Relaxed structures: MgY3Pd4

One point defect at a time was put into MgY3Pd4: Y-on-Mg antisite; Pd-on-Mg antisite; B interstitial. The perfect cell has 32 atoms. Its lattice was held, and the atoms relaxed.

MgY3Pd4 (P4/mmm), relaxed in r2SCAN:
{"group": "P4/mmm", "cell": {"a": 4.866, "c": 6.826}, "sites": [["Mg", "1d", 0.5, 0.5, 0.5], ["Pd", "4i", 0, 0.5, 0.255], ["Y", "1a", 0, 0, 0], ["Y", "1b", 0, 0, 0.5], ["Y", "1c", 0.5, 0.5, 0]]}

MgY3Pd4 (P4/mmm), relaxed in PBEsol:
{"group": "P4/mmm", "cell": {"a": 4.825, "c": 6.749}, "sites": [["Mg", "1d", 0.5, 0.5, 0.5], ["Pd", "4i", 0, 0.5, 0.2542], ["Y", "1a", 0, 0, 0], ["Y", "1b", 0, 0, 0.5], ["Y", "1c", 0.5, 0.5, 0]]}

A neutral Y-on-Mg antisite in MgY3Pd4 (P4/mmm), 32-atom cell, relaxed in r2SCAN:
{"group": "I4/mmm", "cell": {"a": 9.731, "c": 13.652}, "sites": [["Mg", "2a", 0, 0, 0], ["Mg", "4c", 0, 0.5, 0], ["Pd", "16n", 0, 0.252, 0.1246], ["Pd", "16n", 0, 0.2538, 0.379], ["Y", "2b", 0, 0, 0.5], ["Y", "4d", 0, 0.5, 0.25], ["Y", "4e", 0, 0, 0.2456], ["Y", "8f", 0.25, 0.25, 0.25], ["Y", "8h", 0.244, 0.244, 0]]}

A neutral Y-on-Mg antisite in MgY3Pd4 (P4/mmm), 32-atom cell, relaxed in PBEsol:
{"group": "I4/mmm", "cell": {"a": 9.65, "c": 13.498}, "sites": [["Mg", "2a", 0, 0, 0], ["Mg", "4c", 0, 0.5, 0], ["Pd", "16n", 0, 0.2518, 0.1248], ["Pd", "16n", 0, 0.2531, 0.3785], ["Y", "2b", 0, 0, 0.5], ["Y", "4d", 0, 0.5, 0.25], ["Y", "4e", 0, 0, 0.2458], ["Y", "8f", 0.25, 0.25, 0.25], ["Y", "8h", 0.2445, 0.2445, 0]]}

A neutral Pd-on-Mg antisite in MgY3Pd4 (P4/mmm), 32-atom cell, relaxed in r2SCAN:
{"group": "I4/mmm", "cell": {"a": 9.731, "c": 13.652}, "sites": [["Mg", "2a", 0, 0, 0], ["Mg", "4c", 0, 0.5, 0], ["Pd", "2b", 0, 0, 0.5], ["Pd", "16n", 0, 0.246, 0.1192], ["Pd", "16n", 0, 0.2573, 0.3733], ["Y", "4d", 0, 0.5, 0.25], ["Y", "4e", 0, 0, 0.2591], ["Y", "8f", 0.25, 0.25, 0.25], ["Y", "8h", 0.2386, 0.2386, 0.5]]}

A neutral Pd-on-Mg antisite in MgY3Pd4 (P4/mmm), 32-atom cell, relaxed in PBEsol:
{"group": "I4/mmm", "cell": {"a": 9.65, "c": 13.498}, "sites": [["Mg", "2a", 0, 0, 0], ["Mg", "4c", 0, 0.5, 0], ["Pd", "2b", 0, 0, 0.5], ["Pd", "16n", 0, 0.2469, 0.1199], ["Pd", "16n", 0, 0.2556, 0.3733], ["Y", "4d", 0, 0.5, 0.25], ["Y", "4e", 0, 0, 0.2584], ["Y", "8f", 0.25, 0.25, 0.25], ["Y", "8h", 0.2391, 0.2391, 0.5]]}

A neutral B interstitial in MgY3Pd4 (P4/mmm), 32-atom cell, relaxed in r2SCAN:
{"group": "Immm", "cell": {"a": 9.731, "b": 9.731, "c": 13.652}, "sites": [["B", "2b", 0, 0.5, 0.5], ["Mg", "8l", 0, 0.2506, 0.2481], ["Pd", "4i", 0, 0, 0.1332], ["Pd", "4i", 0, 0, 0.3715], ["Pd", "4j", 0, 0.5, 0.1247], ["Pd", "4j", 0, 0.5, 0.3509], ["Pd", "16o", 0.2483, 0.2505, 0.1285], ["Y", "4e", 0.2388, 0, 0], ["Y", "4f", 0.2497, 0, 0.5], ["Y", "4g", 0, 0.2516, 0], ["Y", "4h", 0, 0.2444, 0.5], ["Y", "8m", 0.2478, 0, 0.2522]]}

A neutral B interstitial in MgY3Pd4 (P4/mmm), 32-atom cell, relaxed in PBEsol:
{"group": "Imm2", "cell": {"a": 9.65, "b": 13.498, "c": 9.65}, "sites": [["B", "2a", 0, 0, 0.7537], ["Mg", "8e", 0.2499, 0.2519, 0.7538], ["Pd", "4d", 0, 0.1326, 0.2537], ["Pd", "4d", 0, 0.15, 0.7537], ["Pd", "4d", 0, 0.3721, 0.2537], ["Pd", "4d", 0, 0.3754, 0.7537], ["Pd", "8e", 0.2498, 0.372, 0.0023], ["Pd", "8e", 0.2498, 0.372, 0.5053], ["Y", "2a", 0, 0, 0.0144], ["Y", "2a", 0, 0, 0.4931], ["Y", "2b", 0, 0.5, 0.0041], ["Y", "2b", 0, 0.5, 0.5034], ["Y", "4c", 0.2448, 0.5, 0.2538], ["Y", "4c", 0.2487, 0.5, 0.7538], ["Y", "4d", 0, 0.2522, 0.0064], ["Y", "4d", 0, 0.2522, 0.5011]]}
